Magnetic moments of Ho5Ni2Sb (I4/mcm)

The starting structure is Materials Project mp-10500.

Method
VASP relaxed the atoms and the lattice in PBE, with PBE PAW potentials (Ni_pv, Sb, Ho_3), a 520 eV cutoff, Gaussian smearing of 0.1 eV and 5×5×5 k-points along the computed cell's own vectors. The spins are collinear and spin–orbit coupling is left out, so no moment has an orbital part. An atom's moment is the part within a sphere round it, so the atoms' moments needn't add up to the cell's.

Computing times, on virtual CPUs of a shared server
Method | k-points | Work | Runs | Total CPU time
PBE (VASP) | 5×5×5 | 1 cell of 16 atoms, relaxed | 5 | 5.2 h
A total includes any relaxation, mostly from another method's geometry, and further runs for band edges, spin states, other properties or references, whose cells and meshes can differ.

The 4f electrons of Ho are frozen in the core, as in Ho³⁺, so no computed moment includes theirs. By Hund's rules the free ion has 10 μB, from spin and orbit together, and a crystal's field can lower that. The PBE formation energy is against the pure elements, each relaxed by the same method, and has no fitted corrections. In a test on known compounds, such values lay typically 0.05 eV per atom from measured enthalpies, and over 0.18 in one case of ten. It doesn't show whether the crystal is stable against other compounds.

Structure
The crystal is tetragonal (I4/mcm). Its 16-atom cell in fractional coordinates:
a, b, c = 8.536, 8.536, 8.536 Å; α, β, γ = 127.16°, 127.16°, 77.99°
Ni 0.3695 0.8695 0.2391
Ni 0.8695 0.6305 0.5
Ni 0.6305 0.1305 0.7609
Ni 0.1305 0.3695 0.5
Sb 0.75 0.75 0
Sb 0.25 0.25 0
Ho 0.5205 0.7062 0.5
Ho 0.0205 0.5205 0.8143
Ho 0.7062 0.2062 0.1857
Ho 0.9795 0.4795 0.1857
Ho 0.2062 0.0205 0.5
Ho 0.4795 0.2938 0.5
Ho 0.7938 0.9795 0.5
Ho 0.2938 0.7938 0.8143
Ho 0 0 0
Ho 0.5 0.5 0

Spin moments in μB, without the 4f electrons of Ho, in the same order of atoms:
PBE: 0.00 0.00 0.00 0.00 0.00 0.00 0.00 0.00 0.00 0.00 0.00 0.00 0.00 0.00 0.00 0.00

Results
Property | Method and value
Net spin moment of the 16-atom cell, without the 4f electrons of Ho | PBE gives 0.00 μB
Formation energy | PBE gives −0.549 eV/atom
Volume | PBE gives 23.92 Å³ per atom

In PBE the state given has no atom with a moment of 0.1 μB or more, and no gap or one of under 0.1 eV. Its spins started with sizes of 1.5 μB on Ni. The crystal was first relaxed from a start with parallel spins, and two other patterns of signs were then tried at that geometry. Both ended with much the same moments as the first. An order that wasn't tried may lie lower. The relaxation kept the symmetry of the atoms and their starting spins. Any distortions of under 0.02 Å were then averaged out.

Experiment
The measured lattice constant a is 7.5793 Å (Mozharivsky et al., 2000; one of 2 reports), while PBE gives 7.596 Å. The measured lattice constant c is 13.2864 Å (Mozharivsky et al., 2000; one of 2 reports), while PBE gives 13.269 Å.